Relaxed structures: MgAg6Al

One point defect at a time was put into MgAg6Al: Mg-on-Al antisite; Ag-on-Al antisite. The perfect cell has 32 atoms. Its lattice was held, and the atoms relaxed.

A neutral Mg-on-Al antisite in MgAg6Al (P4/mmm), 32-atom cell, relaxed in r2SCAN:
{"group": "I4/mmm", "cell": {"a": 11.525, "c": 8.212}, "sites": [["Ag", "8i", 0, 0.252, 0], ["Ag", "8j", 0, 0.2519, 0.5], ["Ag", "16k", 0.1233, 0.3767, 0.25], ["Ag", "16m", 0.1243, 0.1243, 0.2541], ["Al", "2b", 0, 0, 0.5], ["Al", "4c", 0, 0.5, 0], ["Mg", "2a", 0, 0, 0], ["Mg", "8h", 0.2475, 0.2475, 0]]}

A neutral Mg-on-Al antisite in MgAg6Al (P4/mmm), 32-atom cell, relaxed in PBEsol:
{"group": "I4/mmm", "cell": {"a": 11.423, "c": 8.136}, "sites": [["Ag", "8i", 0, 0.2517, 0], ["Ag", "8j", 0, 0.252, 0.5], ["Ag", "16k", 0.1233, 0.3767, 0.25], ["Ag", "16m", 0.1243, 0.1243, 0.2462], ["Al", "2a", 0, 0, 0], ["Al", "4c", 0, 0.5, 0], ["Mg", "2b", 0, 0, 0.5], ["Mg", "8h", 0.248, 0.248, 0.5]]}

A neutral Ag-on-Al antisite in MgAg6Al (P4/mmm), 32-atom cell, relaxed in r2SCAN:
{"group": "I4/mmm", "cell": {"a": 11.525, "c": 8.212}, "sites": [["Ag", "2a", 0, 0, 0], ["Ag", "8i", 0, 0.252, 0], ["Ag", "8j", 0, 0.2516, 0.5], ["Ag", "16k", 0.1232, 0.3768, 0.25], ["Ag", "16m", 0.1245, 0.1245, 0.2536], ["Al", "2b", 0, 0, 0.5], ["Al", "4c", 0, 0.5, 0], ["Mg", "8h", 0.2487, 0.2487, 0]]}

A neutral Ag-on-Al antisite in MgAg6Al (P4/mmm), 32-atom cell, relaxed in PBEsol:
{"group": "I4/mmm", "cell": {"a": 11.423, "c": 8.136}, "sites": [["Ag", "2b", 0, 0, 0.5], ["Ag", "8i", 0, 0.2515, 0], ["Ag", "8j", 0, 0.2518, 0.5], ["Ag", "16k", 0.1233, 0.3767, 0.25], ["Ag", "16m", 0.1244, 0.1244, 0.2467], ["Al", "2a", 0, 0, 0], ["Al", "4c", 0, 0.5, 0], ["Mg", "8h", 0.2488, 0.2488, 0.5]]}
